Magnetic moments of FeGa2P3O12 (C2)

The starting structure is Materials Project mp-1224904.

VASP relaxed the atoms and the lattice in PBE+U, with PBE PAW potentials (O, P, Fe_pv, Ga_d), a 520 eV cutoff, Gaussian smearing of 0.05 eV, U = 5.3 eV on Fe d and 5×5×2 k-points along the computed cell's own vectors. r2SCAN was run once at that geometry, with no U, from the same starting spins. The spins are collinear and spin–orbit coupling is left out, so no moment has an orbital part. An atom's moment is the part within a sphere round it, so the atoms' moments needn't add up to the cell's. In a test, such moments on V to Ni lay typically 0.2 to 0.4 μB from measured ordered moments.

Computing times, on virtual CPUs of a shared Intel Xeon server
Method | k-points | Work | Runs | Total CPU time
PBE+U (VASP) | 5×5×2 | 1 cell of 18 atoms, relaxed | 2 | 22 min
r2SCAN (VASP) | 5×5×2 | 1 cell of 18 atoms, fixed geometry | 1 | 31 min
A total includes any relaxation, mostly from another method's geometry, and further runs for band edges, spin states, other properties or references, whose cells and meshes can differ.

The PBE+U formation energy is against the pure elements, each relaxed by the same method but with no U on Fe. It includes the fitted corrections of Wang et al. (2021) that the Materials Project uses: −0.687 eV for each O and −2.256 eV for each Fe. In a test on known compounds, such values lay typically 0.05 eV per atom from measured enthalpies, and over 0.18 in one case of ten. It doesn't show whether the crystal is stable against other compounds.

The crystal is monoclinic, C2 (No. 5), with a = 8.866 Å, b = 5.014 Å, c = 11.347 Å, β = 90.6°. These and the sites are of the conventional cell, and the computed one has 18 atoms.

Element | Site | Position | Spin moment in PBE+U (μB) | Spin moment in r2SCAN (μB)
O | 4c | 0.4461, 0.1412, 0.3968 | 0.00 | 0.00
O | 4c | 0.2084, 0.1091, 0.7215 | 0.01 | 0.02
O | 4c | 0.3466, 0.7536, 0.0701 | 0.11 | 0.14
O | 4c | 0.1283, 0.2782, 0.4570 | 0.00 | 0.00
O | 4c | 0.2061, 0.0619, 0.2099 | 0.01 | 0.01
O | 4c | 0.0788, 0.6596, 0.1258 | 0.11 | 0.15
P | 2b | 0, 0.4620, 1/2 | 0.00 | 0.00
P | 4c | 0.2314, 0.7691, 0.1712 | 0.01 | 0.01
Fe | 2a | 0, 0.4546, 0 | 4.30 | 4.12
Ga | 4c | 0.2667, 0.2692, 0.3364 | 0.00 | 0.00

Property | Method and value
Net spin moment of the 18-atom cell | PBE+U gives 5.00 μB, r2SCAN gives 5.00 μB
Formation energy | PBE+U gives −2.500 eV/atom
Volume | PBE+U gives 14.01 Å³ per atom

In PBE+U the state given has parallel spins, and a gap at the computed k-points. Its spins started with sizes of 5 μB on Fe. The crystal was relaxed from a start with parallel spins. No other order was tried, so the true one is left open. The relaxation kept the symmetry of the atoms and their starting spins. Any distortions of under 0.02 Å were then averaged out.